InGa5AsSb5 (Cm)

InGa5AsSb5 was built from Ga6AsSb5 (Cm; itself made from GaSb by substitution) by replacing 16.7% of the Ga by In in an ordered pattern.

Method
We optimised the atoms and lattice with plane-wave r2SCAN in VASP, keeping the symmetry. For comparison we relaxed it with PBE (VASP) and the machine-learned potential PET-OMat-S.

Computing times, on virtual CPUs of a shared server
Method | k-points | One run
r2SCAN (VASP) | 6×3×6 | 2.9 min on 8 CPUs
PBE (VASP) | 6×3×6 | 4.4 min on 2 CPUs
LAK (VASP) | 6×3×6 | 9.1 min on 4 CPUs
PET-OMat-S | n/a | under 1 s on 1 CPU
One run is the wall time to compute the 12-atom cell from scratch, at fixed geometry with those k-points, plus any analysis of its bands, orbitals and charges, which differs between methods.

Structure
data_InGa5AsSb5
_symmetry_space_group_name_H-M 'Cm'
_symmetry_Int_Tables_number 8
_cell_length_a 18.838
_cell_length_b 4.337
_cell_length_c 8.687
_cell_angle_alpha 90
_cell_angle_beta 103.34
_cell_angle_gamma 90
loop_
_atom_site_label
_atom_site_fract_x
_atom_site_fract_y
_atom_site_fract_z
In1 0.0023 0 0.9981
Ga1 0.6706 0 0.3517
Ga2 0.3251 0 0.6587
Ga3 0.9983 0 0.5022
Ga4 0.674 0 0.8204
Ga5 0.3307 0 0.1696
As1 0.7518 0 0.6228
Sb1 0.0872 0 0.3082
Sb2 0.4072 0 0.9507
Sb3 0.0907 0 0.7806
Sb4 0.7477 0 0.1266
Sb5 0.4144 0 0.4605

Properties
Property | r2SCAN | PBE | PET-OMat-S
Band gap (eV) | 0.13 | 0.00 | n/a
Formation energy (eV/atom) | −0.242 | −0.161 | −0.148
Volume per atom (Å³) | 28.77 | 29.93 | 29.94
Bulk modulus (GPa) | n/a | n/a | 44

The r2SCAN gap is so narrow that the bands may be crossed or inverted. LAK in the program VASP disagrees on the band gap, giving 0.40 eV. Local-orbital PBE+D3 in the program CP2K has no result, as its relaxation didn't settle in 14 steps.

Stability
At 0 K, PET-OMat-S finds no imaginary vibration in a supercell of 24 atoms. Its r2SCAN energy of mixing from Ga6AsSb5 and In6AsSb5 in the Cm structure is +10 meV/atom.